Sb2POF (P4/nmm)

Sb2POF was derived from Sb2POCl (P4/nmm; itself made from Bi2OS2 by substitution) by replacing Cl by F.

How was it computed?
PBEsol: plane-wave DFT (VASP), gave the structure
SevenNet-0: machine-learned potential, relaxed for itself

Computing times, on virtual CPUs of a shared server
Method | k-points | One run
PBEsol (VASP) | 9×9×3 | 2.3 min on 2 CPUs
SevenNet-0 | n/a | under 1 s on 1 CPU
One run is the wall time to compute the 10-atom cell from scratch, at fixed geometry with those k-points, plus any analysis of its bands, orbitals and charges, which differs between methods.

A machine-learned potential finds that this structure, once disturbed, distorts and gains at least 112 meV per atom. The density of states is a broadened average over interpolated bands, and can be 20% or more from the value at the Fermi level itself. The formation energy's elemental references include orthorhombic P.

Where are the atoms?
The crystal is tetragonal (P4/nmm). Its primitive cell in extended XYZ format, in Å:
10
Lattice="3.8408 0 0 0 3.8408 0 0 0 11.491" pbc="T T T"
O 0 0 5.745
O 1.92 1.92 5.745
P 1.92 0 10.106
P 0 1.92 1.385
F 0 1.92 7.713
F 1.92 0 3.778
Sb 0 1.92 10.247
Sb 1.92 0 1.244
Sb 1.92 0 6.881
Sb 0 1.92 4.61

What does the calculation predict?
Method | Formation energy (eV/atom) | Volume per atom (Å³) | Density of states at E_F (states/eV per atom)
PBEsol | −0.949 | 16.95 | 0.15
SevenNet-0 | −0.940 | 17.84 | n/a

It has no band gap in PBEsol, and the states at the Fermi level are mainly Sb p and P p.

What is known of its stability?
At 0 K, SevenNet-0 finds it unstable, with imaginary vibration at the zone centre (down to 88i cm⁻¹).